Computed properties of Sn4GeS3Te2 (R3m)

The starting structure is that of Sn4GeSeTe4 (R3m), with Se replaced by S and half of the Te replaced by S in one ordered arrangement.

We optimised the atoms and lattice with plane-wave PBEsol in our DFT code, keeping the symmetry. We then ran the hybrid HSE06 (VASP) and r2SCAN (our DFT code) on the result. For comparison we relaxed it with the machine-learned potential MACE-MPA-0.

Computing times, on virtual CPUs of a shared Intel Xeon (Granite Rapids) server
Method | k-points | One run
PBEsol (our DFT code) | 7×7×2 | 1.7 min on 2 CPUs
r2SCAN (our DFT code) | 7×7×2 | 1.8 min on 1 CPU
HSE06 (VASP) | 4×4×1 | not given
MACE-MPA-0 | n/a | under 1 s on 1 CPU
One run is the wall time to compute the 10-atom cell from scratch, at fixed geometry with those k-points, plus any analysis of its bands, orbitals and charges, which differs between methods.

The HSE06 k-mesh misses a band edge, which was reached by a step of 0.30 eV along the PBEsol bands. Spin-orbit coupling is left out of the properties listed below, though the crystal holds Te. The formation energy's elemental references include the S8 molecule. A review of the runs doubts the band gap from HSE06 (VASP), as the step to a band edge, which was taken from another method's bands, may not hold here.

The crystal is trigonal, R3m (No. 160, hexagonal axes), with a = 4.159 Å, c = 51.181 Å. Its sites are S 3a (0, 0, 0.7036), 3a (0, 0, 0.0999), 3a (0, 0, 0.4963); Ge 3a (0, 0, 0.0070); Sn 3a (0, 0, 0.3984), 3a (0, 0, 0.7949), 3a (0, 0, 0.1910), 3a (0, 0, 0.6012); Te 3a (0, 0, 0.8984), 3a (0, 0, 0.3093). Ge has 3 S at 2.85 and 3 Te at 2.88 Å.

The polar vibrations of monochalcogenides of Ge, Sn or Pb are sensitive to the pseudopotential, the basis and, with a narrow gap or none, the k-mesh. Under one functional, two programs can differ on them by tens of cm⁻¹, and even on whether the cell is stable, so a difference between methods needn't come from the functional. At 0 K, PBEsol finds no imaginary vibration at the zone centre, though MACE-MPA-0 finds a vibration that is very soft or unstable.

Property | Method and value
Band gap (eV) | HSE06 gives 0.00, r2SCAN gives 0.15
Formation energy (eV/atom) | PBEsol gives −0.340, MACE-MPA-0 gives −0.310
Volume per atom (Å³) | PBEsol gives 25.55, MACE-MPA-0 gives 27.99
Bulk modulus (GPa) | MACE-MPA-0 gives 25
Highest TO phonon at Γ (cm⁻¹) | PBEsol gives 220, MACE-MPA-0 gives 234